Relaxed structures: BaCa2S3

In BaCa2S3, a fraction x of the S atoms was replaced by Se. Every composition used one cell of 12 atoms with 6 of these sites, and the atoms and the lattice relaxed.

BaCa2S3 (Immm), relaxed in SOGGA (VASP):
{"group": "Immm", "cell": {"a": 4.111, "b": 5.948, "c": 12.474}, "sites": [["Ba", "2a", 0, 0, 0], ["Ca", "4i", 0, 0, 0.3335], ["S", "2d", 0, 0.5, 0], ["S", "4j", 0, 0.5, 0.3176]]}

BaCa2S3 (Immm), relaxed in r2SCAN+SOC (our DFT code):
{"group": "Immm", "cell": {"a": 4.17, "b": 6.039, "c": 12.66}, "sites": [["Ba", "2a", 0, 0, 0], ["Ca", "4i", 0, 0, 0.3329], ["S", "2d", 0, 0.5, 0], ["S", "4j", 0, 0.5, 0.317]]}

Ba2Ca4SeS5 (C2/m), relaxed in PBEsol (our DFT code):
{"group": "C2/m", "cell": {"a": 7.316, "b": 12.581, "c": 7.314, "beta": 111.05}, "sites": [["Ba", "4i", 0.2454, 0, 0.2541], ["Ca", "8j", 0.2466, 0.1695, 0.7484], ["S", "2c", 0, 0, 0.5], ["S", "4g", 0, 0.1823, 0], ["S", "4h", 0, 0.3182, 0.5], ["Se", "2b", 0, 0.5, 0]]}

Ba2Ca4SeS5 (C2/m), relaxed in SOGGA (VASP):
{"group": "C2/m", "cell": {"a": 7.295, "b": 12.554, "c": 7.294, "beta": 111.01}, "sites": [["Ba", "4i", 0.2453, 0, 0.2541], ["Ca", "8j", 0.2466, 0.1693, 0.7483], ["S", "2c", 0, 0, 0.5], ["S", "4g", 0, 0.182, 0], ["S", "4h", 0, 0.3186, 0.5], ["Se", "2b", 0, 0.5, 0]]}

BaCa2Se2S (Imm2), relaxed in r2SCAN (our DFT code):
{"group": "Imm2", "cell": {"a": 4.272, "b": 6.224, "c": 12.981}, "sites": [["Ba", "2a", 0, 0, 0.9939], ["Ca", "2a", 0, 0, 0.3336], ["Ca", "2a", 0, 0, 0.6723], ["S", "2b", 0, 0.5, 0.3175], ["Se", "2b", 0, 0.5, 0.0013], ["Se", "2b", 0, 0.5, 0.6814]]}

BaCa2Se2S (Imm2), relaxed in PBEsol (our DFT code):
{"group": "Imm2", "cell": {"a": 4.22, "b": 6.147, "c": 12.816}, "sites": [["Ba", "2a", 0, 0, 0.9936], ["Ca", "2a", 0, 0, 0.334], ["Ca", "2a", 0, 0, 0.6721], ["S", "2b", 0, 0.5, 0.3178], ["Se", "2b", 0, 0.5, 0.0016], ["Se", "2b", 0, 0.5, 0.6809]]}

BaCa2Se2S (Imm2), relaxed in SOGGA (VASP):
{"group": "Imm2", "cell": {"a": 4.212, "b": 6.128, "c": 12.789}, "sites": [["Ba", "2a", 0, 0, 0.0066], ["Ca", "2a", 0, 0, 0.3281], ["Ca", "2a", 0, 0, 0.6659], ["S", "2b", 0, 0.5, 0.6818], ["Se", "2b", 0, 0.5, 0.3194], ["Se", "2b", 0, 0.5, 0.9982]]}

BaCa2Se2S (Imm2), relaxed in r2SCAN+SOC (our DFT code):
{"group": "Imm2", "cell": {"a": 4.272, "b": 6.224, "c": 12.981}, "sites": [["Ba", "2a", 0, 0, 0.9939], ["Ca", "2a", 0, 0, 0.3336], ["Ca", "2a", 0, 0, 0.6723], ["S", "2b", 0, 0.5, 0.3175], ["Se", "2b", 0, 0.5, 0.0013], ["Se", "2b", 0, 0.5, 0.6814]]}

Ba2Ca4Se5S (C2), relaxed in PBEsol (our DFT code):
{"group": "C2", "cell": {"a": 7.494, "b": 12.891, "c": 7.492, "beta": 110.78}, "sites": [["Ba", "4c", 0.246, 0.7532, 0.747], ["Ca", "4c", 0.2438, 0.0808, 0.7453], ["Ca", "4c", 0.2455, 0.9161, 0.2524], ["S", "2b", 0, 0.9321, 0.5], ["Se", "2a", 0, 0.0697, 0], ["Se", "2a", 0, 0.432, 0], ["Se", "2a", 0, 0.7491, 0], ["Se", "2b", 0, 0.2494, 0.5], ["Se", "2b", 0, 0.5675, 0.5]]}

Ba2Ca4Se5S (C2), relaxed in SOGGA (VASP):
{"group": "C2", "cell": {"a": 7.474, "b": 12.863, "c": 7.472, "beta": 110.74}, "sites": [["Ba", "4c", 0.2459, 0.7532, 0.7469], ["Ca", "4c", 0.2439, 0.081, 0.7454], ["Ca", "4c", 0.2454, 0.9159, 0.2524], ["S", "2b", 0, 0.9318, 0.5], ["Se", "2a", 0, 0.0701, 0], ["Se", "2a", 0, 0.4317, 0], ["Se", "2a", 0, 0.7489, 0], ["Se", "2b", 0, 0.2495, 0.5], ["Se", "2b", 0, 0.5677, 0.5]]}
